Tetragonal KSrBr3 from first principles

This crystal was derived from RbSrCl3 (P4/mbm) by replacing Rb by K, then replacing Cl by Br.

Method
The geometry is from PBE (VASP, 450 eV cutoff) under symmetry constraints. Single-point runs followed with the hybrid HSE06@PBE (GPAW). Values from the machine-learned potential PET-OMAD-S follow a separate relaxation.

Computing times, on virtual CPUs of a shared server
Method | k-points | One run
PBE (VASP) | 4×4×5 | not given
r2SCAN (Quantum ESPRESSO) | 4×4×5 | 7.5 min on 2 CPUs
HSE06@PBE (GPAW) | 2×2×3 | not given
PET-OMAD-S | n/a | under 1 s on 1 CPU
One run is the wall time to compute the 10-atom cell from scratch, at fixed geometry with those k-points, plus any analysis of its bands, orbitals and charges, which differs between methods.

A machine-learned potential finds that this structure, once disturbed, distorts and gains at least 36 meV per atom. The formation energy's elemental references include the Br2 molecule.

Structure
The crystal is tetragonal (P4/mbm). Its primitive cell in POSCAR format:
KSrBr3
1.0
8.1615 0 0
0 8.1615 0
0 0 5.9992
Br K Sr
6 2 2
Direct
0 0 0
0.5 0.5 0
0.666 0.166 0.5
0.334 0.834 0.5
0.166 0.334 0.5
0.834 0.666 0.5
0.5 0 0
0 0.5 0
0 0 0.5
0.5 0.5 0.5

K has 8 Br at 3.56 to 4.08 Å; Sr has 6 Br at 3.00 to 3.04 Å.

Stability
At 0 K, PBE finds it unstable, with imaginary vibration at the zone centre (down to 34i cm⁻¹).

Properties
Band gap (eV): PBE gives 3.97, HSE06@PBE gives 5.05
Formation energy (eV/atom): PBE gives −2.042, PET-OMAD-S gives −2.059
Volume per atom (Å³): PBE gives 39.96, PET-OMAD-S gives 37.47
Bulk modulus (GPa): PBE gives 17, PET-OMAD-S gives 19
Harmonic-mean electron mass (m_e): PBE gives 0.390
Mean electronic permittivity: PBE gives 2.72

In PBE the gap is direct; the valence edge is mainly Br p; the conduction edge is mainly Br s and K s.